Relaxed structures: Ru2GeSi

Films of Ru2GeSi with (100) faces were cut to different thicknesses. Each has the bulk's composition, and bare surfaces. The in-plane lattice was held at the bulk's, and all atoms relaxed.

The (100) surface of Ru2GeSi (P21), 4.8 Å film, relaxed in PBEsol (GPAW):
8
Lattice="4.771 0 0 0 4.7643 0 0 0 16.4913" pbc="T T F"
Ge 2.162 3.266 6.605
Ru 4.538 3.9 6.788
Ru 1.915 0.848 7.519
Si 4.302 1.515 7.468
Ru 2.935 3.23 8.972
Si 0.548 3.897 9.024
Ru 0.312 1.518 9.704
Ge 2.688 0.883 9.886

The (100) surface of Ru2GeSi (P21), 14.3 Å film, relaxed in PBEsol (GPAW):
24
Lattice="4.771 0 0 0 4.7643 0 0 0 26.0004" pbc="T T F"
Ge 1.975 3.194 6.605
Ru 4.375 4.007 6.768
Si 4.362 1.6 7.427
Ru 1.873 0.729 7.625
Ru 2.976 3.015 8.923
Si 0.497 3.973 8.974
Ge 2.881 0.751 9.845
Ru 0.613 1.765 9.995
Ru 4.318 4.157 11.259
Ge 2.039 3.152 11.391
Si 4.471 1.612 12.233
Ru 1.907 0.631 12.394
Ru 3.1 3.013 13.606
Si 0.536 3.995 13.767
Ge 2.968 0.769 14.609
Ru 0.689 1.775 14.741
Ru 4.394 4.147 16.005
Ge 2.126 3.133 16.156
Si 4.51 1.591 17.027
Ru 2.031 0.633 17.077
Ru 3.134 3.111 18.376
Si 0.645 3.983 18.573
Ru 0.632 1.625 19.232
Ge 3.032 0.812 19.395
